Sn3Pb3Se2Te4 (Pm)

Sn3Pb3Se2Te4 was derived from Sn3Ge3S2Te4 (Pm; itself made from GeTe by substitution) by replacing Ge by Pb, then replacing S by Se.

The geometry is from HSE06 (VASP, 450 eV cutoff) under symmetry constraints. Values from the machine-learned potential PET-OMat-S, PBEsol (VASP) and BEEF-vdW (VASP) follow a separate relaxation.

Computing times, on virtual CPUs of a shared AMD EPYC server
Method | k-points | One run
HSE06 (VASP) | 2×3×1 | 5.5 min on 4 CPUs
PBEsol (VASP) | 4×6×3 | 3.5 min on 2 CPUs
r2SCAN (VASP) | 4×6×3 | 4.1 min on 4 CPUs
BEEF-vdW (VASP) | 4×6×3 | 4.8 min on 4 CPUs
mBJ (VASP) | 4×6×3 | 31 min on 1 CPU
HSEsol (VASP) | 2×3×2 | 3.5 min on 16 CPUs
PET-OMat-S | n/a | under 1 s on 1 CPU
One run is the wall time to compute the 12-atom cell from scratch, at fixed geometry with those k-points, plus any analysis of its bands, orbitals and charges, which differs between methods. Semilocal runs correct the energies, forces and stresses of HSE06 (VASP) for a coarse k-mesh, and a single run's time leaves them out.

Spin-orbit coupling is left out of the properties listed below, though the crystal holds Pb and Te. BEEF-vdW is a GGA with nonlocal correlation for dispersion forces, fitted with surface chemistry in mind. BEEF-vdW typically makes a semiconductor's gap 0.9 eV too narrow. The HSE06 k-mesh is coarse, which can put its gap about 0.1 eV off.

Property | HSE06 | PET-OMat-S | PBEsol | BEEF-vdW
Band gap (eV) | 0.33 | n/a | 0.00 | 0.34
Formation energy (eV/atom) | −0.412 | −0.397 | −0.375 | −0.413
Volume per atom (Å³) | 32.09 | 32.87 | 30.62 | 34.25
Bulk modulus (GPa) | n/a | 31 | n/a | n/a
Harmonic-mean electron mass (m_e) | n/a | n/a | n/a | 0.176

At 0 K, PET-OMat-S finds no imaginary vibration in a supercell of 24 atoms.

Monoclinic, Pm (No. 6), with a = 7.747 Å, b = 4.459 Å, c = 11.144 Å, β = 90.1°
Se 1a (0.363, 0, 0.8237), 1b (0.504, 1/2, 0.4903)
Pb 1b (0.504, 1/2, 0.9978), 1b (0.199, 1/2, 0.6793), 1b (0.833, 1/2, 0.3484)
Sn 1a (0.016, 0, 0.0166), 1a (0.666, 0, 0.6805), 1a (0.356, 0, 0.3591)
Te 1a (0.023, 0, 0.5011), 1a (0.686, 0, 0.1558), 1b (0.843, 1/2, 0.8216), 1b (0.175, 1/2, 0.1679)